Computed properties of Rb2Pt4Se3S3 (P1)

This crystal was derived from RbPt2Se3 (R-3m) by replacing 50% of the Se by S in an ordered pattern.

The geometry is from HSE06 (VASP, 450 eV cutoff). Values from r2SCAN (VASP) and the machine-learned potential PET-OMat-S+D3(BJ) follow a separate relaxation.

Computing times, on virtual CPUs of a shared Intel Xeon server
Method | k-points | One run
HSE06 (VASP) | 2×2×2 | 7.4 min on 12 CPUs
r2SCAN (VASP) | 5×5×5 | 4.5 min on 8 CPUs
LAK (VASP) | 5×5×5 | 9.3 min on 6 CPUs
HLE17 (VASP) | 5×5×5 | 8.1 min on 4 CPUs
r2SCANh (VASP) | 2×2×2 | 5 min on 8 CPUs
PET-OMat-S+D3(BJ) | n/a | under 1 s on 1 CPU
One run is the wall time to compute the 12-atom cell from scratch, at fixed geometry with those k-points, plus any analysis of its bands, orbitals and charges, which differs between methods. Semilocal runs correct the energies, forces and stresses of HSE06 (VASP) and r2SCANh (VASP) for a coarse k-mesh, and a single run's time leaves them out.

Spin-orbit coupling is left out of the properties listed below, though the crystal holds Pt. The formation energy's elemental references include the S8 molecule. The HSE06 k-mesh is coarse, which can put its gap about 0.05 eV off.

The crystal is triclinic (P1). Its primitive cell in POSCAR format:
Rb2Pt4Se3S3
1.0
3.8099 2.1352 6.9653
-3.4235 2.0578 6.77
0.1262 -4.1798 6.8635
S Se Rb Pt
3 3 2 4
Direct
0.7824 0.2843 0.775
0.2172 0.7182 0.2193
0.7803 0.7692 0.2805
0.2264 0.2354 0.7169
0.2852 0.7589 0.7624
0.7179 0.2392 0.2321
0.1978 0.1828 0.2095
0.79 0.8127 0.815
0.9991 0.9984 0.9992
0.4998 0.4993 0.9987
0.9963 0.5067 0.4959
0.5074 0.9948 0.4955

Property | HSE06 | r2SCAN | PET-OMat-S+D3(BJ)
Band gap (eV) | 1.86 | 1.18 | n/a
Formation energy (eV/atom) | −0.827 | −0.793 | −0.653
Volume per atom (Å³) | 25.96 | 25.71 | 24.79
Bulk modulus (GPa) | n/a | n/a | 33
Harmonic-mean electron mass (m_e) | 0.429 | 0.430 | n/a

In HSE06 the gap is indirect; the valence edge is mainly Se p and Pt d; the conduction edge is mainly Pt d and Se p.

At 0 K, PET-OMat-S+D3(BJ) finds no imaginary vibration at the zone centre. Its HSE06 energy of mixing from RbPt2Se3 and RbPt2S3 in the R-3m structure is +4 meV/atom.